Relaxed structures: PdNiCuIn2

One point defect at a time was put into PdNiCuIn2: Cu-on-Pd antisite (next to 3 Cu, 5 In and 3 Ni); Pd interstitial. The perfect cell has 30 atoms. Its lattice was held, and the atoms relaxed.

A neutral Cu-on-Pd antisite (next to 3 Cu, 5 In and 3 Ni) in PdNiCuIn2 (P3m1), 30-atom cell, relaxed in r2SCAN:
{"group": "P31m", "cell": {"a": 7.469, "c": 10.613}, "sites": [["Cu", "1a", 0, 0, 0.0743], ["Cu", "3c", 0, 0.3231, 0.1687], ["Cu", "3c", 0, 0.6656, 0.509], ["In", "1a", 0, 0, 0.3177], ["In", "1a", 0, 0, 0.8196], ["In", "2b", "1/3", "2/3", 0.3235], ["In", "2b", "1/3", "2/3", 0.8203], ["In", "3c", 0, 0.3332, 0.6705], ["In", "3c", 0, 0.6712, 0.0154], ["Ni", "1a", 0, 0, 0.5663], ["Ni", "2b", "1/3", "2/3", 0.5691], ["Ni", "3c", 0, 0.332, 0.9282], ["Pd", "2b", "1/3", "2/3", 0.0771], ["Pd", "3c", 0, 0.3312, 0.4223]]}

A neutral Cu-on-Pd antisite (next to 3 Cu, 5 In and 3 Ni) in PdNiCuIn2 (P3m1), 30-atom cell, relaxed in PBEsol:
{"group": "P31m", "cell": {"a": 7.424, "c": 10.564}, "sites": [["Cu", "1a", 0, 0, 0.0746], ["Cu", "3c", 0, 0.3243, 0.1697], ["Cu", "3c", 0, 0.6657, 0.5091], ["In", "1a", 0, 0, 0.3173], ["In", "1a", 0, 0, 0.8196], ["In", "2b", "1/3", "2/3", 0.3221], ["In", "2b", "1/3", "2/3", 0.8195], ["In", "3c", 0, 0.333, 0.6709], ["In", "3c", 0, 0.6719, 0.0163], ["Ni", "1a", 0, 0, 0.5655], ["Ni", "2b", "1/3", "2/3", 0.5678], ["Ni", "3c", 0, 0.3327, 0.9286], ["Pd", "2b", "1/3", "2/3", 0.0757], ["Pd", "3c", 0, 0.3315, 0.423]]}

A neutral Cu-on-Pd antisite (next to 3 Cu, 5 In and 3 Ni) in PdNiCuIn2 (P3m1), 30-atom cell, relaxed in r2SCAN+rVV10:
{"group": "P31m", "cell": {"a": 7.43, "c": 10.576}, "sites": [["Cu", "1a", 0, 0, 0.0743], ["Cu", "3c", 0, 0.3233, 0.1691], ["Cu", "3c", 0, 0.6656, 0.5091], ["In", "1a", 0, 0, 0.3173], ["In", "1a", 0, 0, 0.8196], ["In", "2b", "1/3", "2/3", 0.3232], ["In", "2b", "1/3", "2/3", 0.8202], ["In", "3c", 0, 0.3332, 0.6706], ["In", "3c", 0, 0.6714, 0.0153], ["Ni", "1a", 0, 0, 0.5662], ["Ni", "2b", "1/3", "2/3", 0.5689], ["Ni", "3c", 0, 0.3323, 0.9282], ["Pd", "2b", "1/3", "2/3", 0.0771], ["Pd", "3c", 0, 0.3312, 0.4223]]}

A neutral Pd interstitial in PdNiCuIn2 (P3m1), 30-atom cell, relaxed in r2SCAN:
{"group": "P31m", "cell": {"a": 7.469, "c": 10.613}, "sites": [["Cu", "1a", 0, 0, 0.5236], ["Cu", "2b", "1/3", "2/3", 0.5059], ["Cu", "3c", 0, 0.6592, 0.1694], ["In", "1a", 0, 0, 0.9823], ["In", "2b", "1/3", "2/3", 0.0191], ["In", "3c", 0, 0.34, 0.8193], ["In", "3c", 0, 0.3576, 0.3264], ["In", "3c", 0, 0.6712, 0.6697], ["Ni", "3c", 0, 0.3411, 0.5706], ["Ni", "3c", 0, 0.6601, 0.9269], ["Pd", "1a", 0, 0, 0.2508], ["Pd", "3c", 0, 0.3221, 0.0791], ["Pd", "3c", 0, 0.6844, 0.4215]]}

A neutral Pd interstitial in PdNiCuIn2 (P3m1), 30-atom cell, relaxed in PBEsol:
{"group": "P31m", "cell": {"a": 7.424, "c": 10.564}, "sites": [["Cu", "1a", 0, 0, 0.5253], ["Cu", "2b", "1/3", "2/3", 0.505], ["Cu", "3c", 0, 0.6585, 0.1702], ["In", "1a", 0, 0, 0.9785], ["In", "2b", "1/3", "2/3", 0.0218], ["In", "3c", 0, 0.3412, 0.8189], ["In", "3c", 0, 0.3588, 0.3255], ["In", "3c", 0, 0.6717, 0.6701], ["Ni", "3c", 0, 0.3413, 0.5697], ["Ni", "3c", 0, 0.6594, 0.9278], ["Pd", "1a", 0, 0, 0.2503], ["Pd", "3c", 0, 0.3196, 0.0784], ["Pd", "3c", 0, 0.686, 0.4219]]}

A neutral Pd interstitial in PdNiCuIn2 (P3m1), 30-atom cell, relaxed in r2SCAN+rVV10:
{"group": "P31m", "cell": {"a": 7.43, "c": 10.576}, "sites": [["Cu", "1a", 0, 0, 0.5252], ["Cu", "2b", "1/3", "2/3", 0.5055], ["Cu", "3c", 0, 0.6587, 0.1697], ["In", "1a", 0, 0, 0.9805], ["In", "2b", "1/3", "2/3", 0.0195], ["In", "3c", 0, 0.3403, 0.8192], ["In", "3c", 0, 0.3585, 0.3262], ["In", "3c", 0, 0.6712, 0.6699], ["Ni", "3c", 0, 0.3412, 0.5704], ["Ni", "3c", 0, 0.6598, 0.927], ["Pd", "1a", 0, 0, 0.2504], ["Pd", "3c", 0, 0.3211, 0.0791], ["Pd", "3c", 0, 0.6855, 0.4215]]}
